Computed properties of Sc3InGa4N8 (P1)

This crystal was built from InGaN2 (Cm; itself made from GaN by substitution) by replacing 75% of the In by Sc in an ordered pattern.

VASP relaxed the cell in PBEsol, with PBE PAW potentials (N, Sc_sv, Ga_d, In_d), a 520 eV cutoff, Gaussian smearing of 0.02 eV. That geometry also served for SCAN (VASP). A copy was also relaxed with the machine-learned potential PET-MAD-S 1.6.

Computing times, on virtual CPUs of a shared server
Method | k-points | Work | Runs | Total CPU time
PBEsol (VASP) | 5×5×4 | 5 cells of 16 atoms, relaxed | 43 | 6.8 h
SCAN (VASP) | 5×5×4 | 5 cells of 16 atoms, fixed geometry | 12 | 3.4 h
PET-MAD-S 1.6 | n/a | 5 cells of 16 atoms, relaxed, some with phonons and elastic constants | 242 | 1.5 min
This crystal was computed as one of a series. A total includes any relaxation, mostly from another method's geometry, and further runs for band edges, spin states, other properties or references, whose cells and meshes can differ.

The crystal is triclinic (P1). Its primitive cell in extended XYZ format, in Å:
16
Lattice="-2.9176 1.6641 -5.2859 2.9596 -1.6638 -5.2611 0.0019 -6.6527 0.0002" pbc="T T T"
N -0.82 -1.631 -5.98
N -0.828 -5.019 -5.962
N 1.07 -4.986 -3.253
N 1.046 -1.67 -3.228
N 1.851 -6.659 -5.854
N 1.891 -3.319 -5.85
N 0.947 -1.656 -8.59
N 0.93 -4.997 -8.474
Ga -0.896 -1.664 -7.964
Ga -0.921 -4.989 -7.939
Ga 0.994 -1.673 -5.235
Ga 1.001 -4.98 -5.249
Sc -1.949 -0.001 -5.391
Sc -0.983 -4.998 -2.667
Sc -1.011 -1.654 -2.665
In -1.951 -3.322 -5.346

Band gap (eV): PBEsol gives 2.13, SCAN gives 2.50
Formation energy (eV/atom): PBEsol gives −0.911, PET-MAD-S 1.6 gives −1.012
Volume per atom (Å³): PBEsol gives 12.88, PET-MAD-S 1.6 gives 12.98
Bulk modulus (GPa): PET-MAD-S 1.6 gives 156

In PBEsol the gap is nearly direct in this ordered cell; the valence edge is mainly N p.

At 0 K, PET-MAD-S 1.6 finds no imaginary vibration at the zone centre. Its PBEsol energy of mixing from InGaN2 and ScGaN2 in the Cm structure is +12 meV/atom.